Monoclinic MgCd2Ge3As6 from first principles

This crystal was modelled from ZnGeAs2 (P-4m2) by replacing 33.3% of the Zn by Cd in an ordered pattern, then replacing Cd by Mg, then replacing Zn by Cd.

We optimised the atoms and lattice with plane-wave r2SCAN in our DFT code, keeping the symmetry. For comparison we relaxed it with the hybrid HSE06 (our DFT code), PBEsol (our DFT code) and the machine-learned potential PET-OMat-S.

Computing times, on virtual CPUs of a shared AMD EPYC server
Method | k-points | One run
r2SCAN (our DFT code) | 6×6×4 | 1.8 min on 2 CPUs
PBEsol (our DFT code) | 6×6×4 | 2.1 min on 1 CPU
MS1 (VASP) | 6×6×4 | not given
r2SCAN+SOC (our DFT code) | 6×6×4 | 89 s on 8 CPUs
HSE12s (our DFT code) | 6×6×4 | 93 s on 12 CPUs
HSE06 (our DFT code) | 6×6×4 | 91 s on 12 CPUs
PET-OMat-S | n/a | under 1 s on 1 CPU
One run is the wall time to compute the 12-atom cell from scratch, at fixed geometry with those k-points, plus any analysis of its bands, orbitals and charges, which differs between methods.

HSE06 tends to make a metal's bands too wide and its moments too large, so a GGA is often nearer to measurement. The density of states is a broadened average over interpolated bands, and can be 20% or more from the value at the Fermi level itself.

The crystal is monoclinic, C2 (No. 5), with a = 13.529 Å, b = 5.720 Å, c = 8.388 Å, β = 112.0°. Its sites are Mg 2a (0, 0.001, 0); Cd 4c (0.1650, 0.500, 0.329); Ge 2b (0, 0.000, 1/2), 4c (0.3332, 0.000, 0.167); As 4c (0.0074, 0.246, 0.747), 4c (0.3388, 0.249, 0.412), 4c (0.1705, 0.755, 0.074).

At 0 K, r2SCAN finds no imaginary vibration at the zone centre.

Property | Method and value
Formation energy (eV/atom) | r2SCAN gives −0.158, HSE06 gives −0.155, PBEsol gives −0.051, PET-OMat-S gives −0.090
Volume per atom (Å³) | r2SCAN gives 25.08, HSE06 gives 25.13, PBEsol gives 24.88, PET-OMat-S gives 26.25
Bulk modulus (GPa) | PBEsol gives 58, PET-OMat-S gives 49
Density of states within 0.4 eV of E_F (states/eV per atom) | r2SCAN gives 0.16, HSE06 gives 0.09, PBEsol gives 0.21
Shear modulus (GPa) | PBEsol gives 22, PET-OMat-S gives 21
Debye temperature from elasticity (K) | PBEsol gives 235, PET-OMat-S gives 234

It has no band gap in r2SCAN, and the states at the Fermi level are mainly As p. It has none in HSE12s or HSE06 either.